Relaxed structures: TaTe5

One point defect at a time was put into TaTe5: Ta-on-Te antisite (2-fold site); Te vacancy (6-fold site). The perfect cell has 36 atoms. Its lattice was held, and the atoms relaxed.

A neutral Ta-on-Te antisite (2-fold site) in TaTe5 (Cmcm), 36-atom cell, relaxed in r2SCAN+D3(BJ):
36
Lattice="-5.6758 -7.1229 0 5.6758 -7.1229 0 0 0 13.9429" pbc="T T T"
Te -1.911 -3.005 0.788
Te -3.502 -9.76 1.2
Te -0.055 -9.614 1.384
Te 3.814 -6.106 2.079
Te -3.791 -5.892 2.113
Te 0.028 -5.853 2.062
Ta 2.078 -4.316 3.439
Te -0.023 -2.172 3.424
Ta -0.181 -11.439 3.517
Ta -1.89 -9.343 3.478
Te 1.919 -9.295 3.534
Ta -1.89 -4.281 3.478
Te 0.011 -5.892 4.843
Te 3.758 -6.108 4.875
Te -3.807 -5.855 4.894
Te 1.952 -2.493 5.574
Te -0.278 -9.762 5.757
Te -1.871 -3.006 6.169
Te -1.942 -11.228 7.759
Te 1.944 -11.456 7.925
Te 0.133 -4.422 8.113
Te -0.018 -8.376 9.027
Te 3.808 -8.359 9.048
Te -3.777 -8.357 9.092
Te 0.001 -12.143 10.41
Ta -1.893 -10.018 10.45
Ta 1.875 -9.98 10.401
Te -1.894 -4.983 10.453
Te 1.888 -5.02 10.488
Ta 0.014 -2.858 10.498
Te -0.01 -8.356 11.806
Te -3.769 -8.376 11.871
Te 3.757 -8.359 11.851
Te 1.755 -11.545 12.785
Te -0.052 -4.333 12.975
Te -1.84 -11.225 13.143

A neutral Ta-on-Te antisite (2-fold site) in TaTe5 (Cmcm), 36-atom cell, relaxed in rVV10:
36
Lattice="-5.7656 -7.0711 0 5.7656 -7.0711 0 0 0 14.2326" pbc="T T T"
Te -1.955 -2.956 0.807
Te -3.572 -9.662 1.252
Te -0.072 -9.527 1.413
Te 3.872 -6.066 2.038
Te -3.858 -5.875 2.132
Te 0.042 -5.833 2.091
Ta -1.92 -9.225 3.547
Ta 2.131 -4.325 3.521
Te -0.043 -2.136 3.488
Ta -0.205 -11.397 3.58
Te 1.965 -9.206 3.611
Ta -1.923 -4.292 3.552
Te 0.018 -5.869 4.974
Te -3.886 -5.829 5.019
Te 3.818 -6.063 5.066
Te -3.767 -9.517 5.68
Te -0.271 -9.659 5.847
Te -1.886 -2.946 6.293
Te -1.957 -11.196 7.924
Te 1.97 -11.393 8.089
Te 0.154 -4.425 8.29
Te -3.832 -8.309 9.197
Te -0.027 -8.311 9.152
Te 3.866 -8.27 9.217
Te -0.017 -12.066 10.591
Ta 1.88 -9.855 10.621
Ta -1.922 -9.865 10.667
Te -1.923 -4.962 10.664
Te 1.939 -4.995 10.739
Ta 0.041 -2.786 10.713
Te -0.013 -8.31 12.14
Te 3.82 -8.273 12.122
Te -3.818 -8.312 12.183
Te 1.767 -11.504 13.038
Te -0.045 -4.328 13.243
Te -1.883 -11.198 13.411

A neutral Te vacancy (6-fold site) in TaTe5 (Cmcm), 36-atom cell, relaxed in r2SCAN+D3(BJ):
35
Lattice="-5.6758 -7.1229 0 5.6758 -7.1229 0 0 0 13.9429" pbc="T T T"
Te -0.092 -9.885 1.017
Te -1.8 -2.763 1.017
Te 0.061 -5.847 1.979
Te 3.723 -5.847 1.979
Te -3.784 -5.834 2.077
Te -1.965 -9.322 3.236
Te 0.073 -2.2 3.236
Ta -0.066 -11.417 3.52
Ta 1.892 -4.395 3.491
Ta -1.826 -4.294 3.52
Te 1.892 -9.315 3.728
Te -3.784 -5.947 4.833
Te -0.02 -5.975 4.886
Te 3.803 -5.975 4.886
Te 1.892 -2.687 5.746
Te -0.13 -10.053 6.114
Te -1.762 -2.93 6.114
Te 1.892 -11.319 7.804
Te -1.919 -11.442 8.006
Te 0.027 -4.32 8.006
Te -3.784 -8.334 9.121
Te -0.023 -8.31 9.078
Te 3.807 -8.31 9.078
Te -0.012 -12.106 10.344
Te -1.88 -4.983 10.344
Ta 1.892 -9.975 10.368
Ta -1.906 -9.978 10.517
Ta 0.014 -2.855 10.517
Te 1.892 -4.977 10.685
Te -3.784 -8.408 11.93
Te 0.019 -8.371 11.859
Te 3.765 -8.371 11.859
Te 1.892 -11.635 12.688
Te -2 -11.16 13.231
Te 0.108 -4.037 13.231

A neutral Te vacancy (6-fold site) in TaTe5 (Cmcm), 36-atom cell, relaxed in rVV10:
35
Lattice="-5.7656 -7.0711 0 5.7656 -7.0711 0 0 0 14.2326" pbc="T T T"
Te -0.089 -9.823 1.021
Te -1.833 -2.751 1.021
Te 0.063 -5.866 2
Te 3.781 -5.866 2
Te -3.844 -5.88 2.091
Te -2.002 -9.289 3.326
Te 0.08 -2.218 3.326
Ta -0.054 -11.426 3.583
Ta 1.922 -4.451 3.585
Ta -1.868 -4.355 3.583
Te 1.922 -9.264 3.722
Te -3.844 -5.945 4.989
Te -0.029 -5.969 5.076
Te 3.873 -5.969 5.076
Te 1.922 -2.663 5.884
Te -0.105 -9.932 6.224
Te -1.817 -2.861 6.224
Te 1.922 -11.262 7.988
Te -1.965 -11.322 8.145
Te 0.043 -4.25 8.145
Te -0.015 -8.205 9.21
Te 3.858 -8.205 9.21
Te -3.844 -8.188 9.29
Te -0.022 -11.993 10.57
Ta 1.922 -9.816 10.602
Te -1.9 -4.922 10.57
Ta -1.94 -9.796 10.72
Ta 0.018 -2.725 10.72
Te 1.922 -4.916 10.832
Te 0.023 -8.255 12.157
Te 3.82 -8.255 12.157
Te -3.844 -8.382 12.316
Te 1.922 -11.557 12.974
Te -2.03 -11.116 13.451
Te 0.108 -4.045 13.451
